Relaxed structures: PbSnTe2

In PbSnTe2, every Pb atom was replaced by Ge or Cd. Each began in the structure of PbSnTe2, and the atoms and the lattice relaxed within its symmetry.

PbSnTe2 (P4/mmm), relaxed in GAM (VASP):
{"group": "P4/mmm", "cell": {"a": 4.738, "c": 6.697}, "sites": [["Pb", "1a", 0, 0, 0], ["Sn", "1d", 0.5, 0.5, 0.5], ["Te", "1b", 0, 0, 0.5], ["Te", "1c", 0.5, 0.5, 0]]}

PbSnTe2 (P4/mmm), relaxed in LDA (GPAW):
{"group": "P4/mmm", "cell": {"a": 4.454, "c": 6.297}, "sites": [["Pb", "1a", 0, 0, 0], ["Sn", "1d", 0.5, 0.5, 0.5], ["Te", "1b", 0, 0, 0.5], ["Te", "1c", 0.5, 0.5, 0]]}

PbSnTe2 (P4/mmm), relaxed in LAK (VASP):
{"group": "P4/mmm", "cell": {"a": 4.682, "c": 6.621}, "sites": [["Pb", "1a", 0, 0, 0], ["Sn", "1d", 0.5, 0.5, 0.5], ["Te", "1b", 0, 0, 0.5], ["Te", "1c", 0.5, 0.5, 0]]}

GeSnTe2 (P4/mmm), unstable to distortion according to a learned potential, relaxed in GAM (VASP):
{"group": "P4/mmm", "cell": {"a": 4.551, "c": 6.427}, "sites": [["Ge", "1a", 0, 0, 0], ["Sn", "1d", 0.5, 0.5, 0.5], ["Te", "1b", 0, 0, 0.5], ["Te", "1c", 0.5, 0.5, 0]]}

GeSnTe2 (P4/mmm), unstable to distortion according to a learned potential, relaxed in LDA (GPAW):
{"group": "P4/mmm", "cell": {"a": 4.278, "c": 6.047}, "sites": [["Ge", "1a", 0, 0, 0], ["Sn", "1d", 0.5, 0.5, 0.5], ["Te", "1b", 0, 0, 0.5], ["Te", "1c", 0.5, 0.5, 0]]}

GeSnTe2 (P4/mmm), unstable to distortion according to a learned potential, relaxed in LAK (VASP):
{"group": "P4/mmm", "cell": {"a": 4.478, "c": 6.325}, "sites": [["Ge", "1a", 0, 0, 0], ["Sn", "1d", 0.5, 0.5, 0.5], ["Te", "1b", 0, 0, 0.5], ["Te", "1c", 0.5, 0.5, 0]]}

GeSnTe2 (P4/mmm), unstable to distortion according to a learned potential, relaxed in HSE06 (VASP):
{"group": "P4/mmm", "cell": {"a": 4.364, "c": 6.161}, "sites": [["Ge", "1a", 0, 0, 0], ["Sn", "1d", 0.5, 0.5, 0.5], ["Te", "1b", 0, 0, 0.5], ["Te", "1c", 0.5, 0.5, 0]]}

CdSnTe2 (P4/mmm), relaxed in GAM (VASP):
{"group": "P4/mmm", "cell": {"a": 4.579, "c": 6.466}, "sites": [["Cd", "1a", 0, 0, 0], ["Sn", "1d", 0.5, 0.5, 0.5], ["Te", "1b", 0, 0, 0.5], ["Te", "1c", 0.5, 0.5, 0]]}

CdSnTe2 (P4/mmm), relaxed in LDA (GPAW):
{"group": "P4/mmm", "cell": {"a": 4.287, "c": 6.061}, "sites": [["Cd", "1a", 0, 0, 0], ["Sn", "1d", 0.5, 0.5, 0.5], ["Te", "1b", 0, 0, 0.5], ["Te", "1c", 0.5, 0.5, 0]]}

CdSnTe2 (P4/mmm), relaxed in LAK (VASP):
{"group": "P4/mmm", "cell": {"a": 4.506, "c": 6.362}, "sites": [["Cd", "1a", 0, 0, 0], ["Sn", "1d", 0.5, 0.5, 0.5], ["Te", "1b", 0, 0, 0.5], ["Te", "1c", 0.5, 0.5, 0]]}

CdSnTe2 (P4/mmm), relaxed in HSE06 (VASP):
{"group": "P4/mmm", "cell": {"a": 4.383, "c": 6.199}, "sites": [["Cd", "1a", 0, 0, 0], ["Sn", "1d", 0.5, 0.5, 0.5], ["Te", "1b", 0, 0, 0.5], ["Te", "1c", 0.5, 0.5, 0]]}

CdSnTe2 (P4/mmm), held on the lattice of PbSnTe2, relaxed in GAM (VASP):
{"group": "P4/mmm", "cell": {"a": 4.738, "c": 6.695}, "sites": [["Cd", "1a", 0, 0, 0], ["Sn", "1d", 0.5, 0.5, 0.5], ["Te", "1b", 0, 0, 0.5], ["Te", "1c", 0.5, 0.5, 0]]}

CdSnTe2 (P4/mmm), held on the lattice of PbSnTe2, relaxed in LDA (GPAW):
{"group": "P4/mmm", "cell": {"a": 4.453, "c": 6.298}, "sites": [["Cd", "1a", 0, 0, 0], ["Sn", "1d", 0.5, 0.5, 0.5], ["Te", "1b", 0, 0, 0.5], ["Te", "1c", 0.5, 0.5, 0]]}

CdSnTe2 (P4/mmm), held on the lattice of PbSnTe2, relaxed in LAK (VASP):
{"group": "P4/mmm", "cell": {"a": 4.684, "c": 6.616}, "sites": [["Cd", "1a", 0, 0, 0], ["Sn", "1d", 0.5, 0.5, 0.5], ["Te", "1b", 0, 0, 0.5], ["Te", "1c", 0.5, 0.5, 0]]}

CdSnTe2 (P4/mmm), held on the lattice of PbSnTe2, relaxed in HSE06 (VASP):
{"group": "P4/mmm", "cell": {"a": 4.553, "c": 6.435}, "sites": [["Cd", "1a", 0, 0, 0], ["Sn", "1d", 0.5, 0.5, 0.5], ["Te", "1b", 0, 0, 0.5], ["Te", "1c", 0.5, 0.5, 0]]}
